Relaxed structures: HfNbCS

Films of HfNbCS with (11-20) faces were cut to different thicknesses. Each has the bulk's composition, and bare surfaces. The in-plane lattice was held at the bulk's, and all atoms relaxed.

The (11-20) surface of HfNbCS (P-6m2), 5.0 Å film, relaxed in PBEsol:
24
Lattice="11.6563 0 0 0 5.7437 0 0 0 16.3159" pbc="T T F"
S 5.828 1.12 6.25
S 0 2.691 6.286
Hf 3.999 2.952 6.548
Hf 7.657 2.952 6.548
C 2.878 4.81 6.64
C 8.778 4.81 6.64
Nb 1.715 0.867 6.8
Nb 9.941 0.867 6.8
Hf 4.195 0.054 8.158
Hf 7.461 0.054 8.158
C 2.953 1.963 8.158
C 8.703 1.963 8.158
Nb 1.679 3.799 8.158
S 5.828 3.786 8.158
Nb 9.978 3.799 8.158
S 0 5.623 8.158
Nb 1.715 0.867 9.516
Nb 9.941 0.867 9.516
C 2.878 4.81 9.675
C 8.778 4.81 9.675
Hf 3.999 2.952 9.768
Hf 7.657 2.952 9.768
S 0 2.691 10.03
S 5.828 1.12 10.066

The (11-20) surface of HfNbCS (P-6m2), 5.0 Å film, relaxed in r2SCAN:
24
Lattice="11.7093 0 0 0 5.8126 0 0 0 16.3159" pbc="T T F"
S 5.855 1.165 6.212
S 0 2.696 6.252
Hf 3.997 2.99 6.519
Hf 7.712 2.99 6.519
C 2.902 4.866 6.642
C 8.808 4.866 6.642
Nb 1.733 0.88 6.804
Nb 9.976 0.88 6.804
Hf 4.207 0.057 8.158
Hf 7.502 0.057 8.158
C 3 1.993 8.158
C 8.709 1.993 8.158
Nb 1.698 3.841 8.158
S 5.855 3.846 8.158
Nb 10.011 3.841 8.158
S 0 5.646 8.158
Nb 1.733 0.88 9.512
Nb 9.976 0.88 9.512
C 2.902 4.866 9.674
C 8.808 4.866 9.674
Hf 3.997 2.99 9.797
Hf 7.712 2.99 9.797
S 5.855 1.165 10.104
S 0 2.696 10.064

The (11-20) surface of HfNbCS (P-6m2), 6.6 Å film, relaxed in PBEsol:
32
Lattice="11.6563 0 0 0 5.7437 0 0 0 17.9738" pbc="T T F"
S 5.828 1.142 6.248
S 0 2.674 6.179
Hf 3.921 2.94 6.567
Hf 7.735 2.94 6.567
C 2.836 4.831 6.625
C 8.82 4.831 6.625
Nb 1.681 0.855 6.814
Nb 9.975 0.855 6.814
Hf 4.13 0.03 8.123
Hf 7.527 0.03 8.123
S 5.828 3.819 8.058
C 2.919 1.94 8.197
C 8.738 1.94 8.197
Nb 1.693 3.81 8.23
Nb 9.964 3.81 8.23
S 0 5.676 8.212
Nb 1.693 0.938 9.744
Nb 9.964 0.938 9.744
S 0 2.804 9.761
C 2.919 4.812 9.777
C 8.738 4.812 9.777
S 5.828 0.947 9.916
Hf 4.13 2.902 9.851
Hf 7.527 2.902 9.851
Nb 1.681 3.727 11.16
Nb 9.975 3.727 11.16
C 2.836 1.959 11.348
C 8.82 1.959 11.348
Hf 3.921 0.068 11.407
Hf 7.735 0.068 11.407
S 5.828 4.014 11.726
S 0 5.546 11.794

The (11-20) surface of HfNbCS (P-6m2), 6.6 Å film, relaxed in r2SCAN:
32
Lattice="11.7093 0 0 0 5.8126 0 0 0 17.9738" pbc="T T F"
S 0 2.654 6.097
S 5.855 1.191 6.208
Hf 3.892 2.966 6.521
Hf 7.817 2.966 6.521
C 2.863 4.893 6.62
C 8.846 4.893 6.62
Nb 1.705 0.855 6.782
Nb 10.004 0.855 6.782
S 5.855 3.882 8.039
Hf 4.145 0.033 8.111
Hf 7.565 0.033 8.111
C 2.952 1.97 8.183
C 8.757 1.97 8.183
S 0 5.739 8.197
Nb 1.713 3.862 8.263
Nb 9.997 3.862 8.263
Nb 1.713 0.956 9.71
Nb 9.997 0.956 9.71
S 0 2.833 9.776
C 2.952 4.877 9.791
C 8.757 4.877 9.791
S 5.855 0.976 9.934
Hf 4.145 2.939 9.863
Hf 7.565 2.939 9.863
Nb 1.705 3.762 11.192
Nb 10.004 3.762 11.192
C 2.863 1.987 11.354
C 8.846 1.987 11.354
Hf 3.892 0.059 11.453
Hf 7.817 0.059 11.453
S 5.855 4.097 11.766
S 0 5.561 11.877

The (11-20) surface of HfNbCS (P-6m2), 8.3 Å film, relaxed in PBEsol:
40
Lattice="11.6563 0 0 0 5.7437 0 0 0 19.6317" pbc="T T F"
S 5.828 1.122 6.25
S 0 2.706 6.25
Hf 3.927 2.941 6.553
Hf 7.73 2.941 6.553
C 2.814 4.813 6.64
C 8.843 4.813 6.64
Nb 1.682 0.871 6.837
Nb 9.974 0.871 6.837
Hf 4.116 0.03 8.126
Hf 7.541 0.03 8.126
S 5.828 3.805 8.053
C 2.896 1.93 8.183
C 8.76 1.93 8.183
Nb 1.691 3.804 8.231
Nb 9.966 3.804 8.231
S 0 5.695 8.215
Nb 1.74 0.945 9.816
Nb 9.916 0.945 9.816
S 5.828 0.997 9.816
S 0 2.822 9.816
Hf 4.084 2.882 9.816
Hf 7.573 2.882 9.816
C 2.935 4.805 9.816
C 8.721 4.805 9.816
C 2.896 1.93 11.449
C 8.76 1.93 11.449
Nb 1.691 3.804 11.401
Nb 9.966 3.804 11.401
S 0 5.695 11.417
Hf 4.116 0.03 11.505
Hf 7.541 0.03 11.505
S 5.828 3.805 11.579
Nb 1.682 0.871 12.795
Nb 9.974 0.871 12.795
C 2.814 4.813 12.991
C 8.843 4.813 12.991
Hf 3.927 2.941 13.079
Hf 7.73 2.941 13.079
S 5.828 1.122 13.382
S 0 2.706 13.381

The (11-20) surface of HfNbCS (P-6m2), 8.3 Å film, relaxed in r2SCAN:
40
Lattice="11.7093 0 0 0 5.8126 0 0 0 19.6317" pbc="T T F"
S 0 2.687 6.141
S 5.855 1.175 6.184
Hf 3.903 2.975 6.508
Hf 7.806 2.975 6.508
C 2.839 4.877 6.617
C 8.87 4.877 6.617
Nb 1.707 0.877 6.803
Nb 10.003 0.877 6.803
S 5.855 3.862 8.031
Hf 4.127 0.032 8.109
Hf 7.582 0.032 8.109
C 2.918 1.948 8.168
C 8.792 1.948 8.168
Nb 1.711 3.855 8.232
Nb 9.998 3.855 8.232
S 0 5.76 8.19
Nb 1.747 0.949 9.816
Nb 9.962 0.949 9.816
S 5.855 1.025 9.816
S 0 2.846 9.816
Hf 4.084 2.915 9.816
Hf 7.625 2.915 9.816
C 2.969 4.871 9.816
C 8.741 4.871 9.816
Nb 1.711 3.855 11.4
Nb 9.998 3.855 11.4
S 0 5.76 11.442
Hf 4.127 0.032 11.523
Hf 7.582 0.032 11.523
C 2.918 1.948 11.464
C 8.792 1.948 11.464
S 5.855 3.862 11.601
Nb 1.707 0.877 12.828
Nb 10.003 0.877 12.828
C 2.839 4.877 13.014
C 8.87 4.877 13.014
Hf 3.903 2.975 13.124
Hf 7.806 2.975 13.124
S 5.855 1.175 13.448
S 0 2.687 13.491
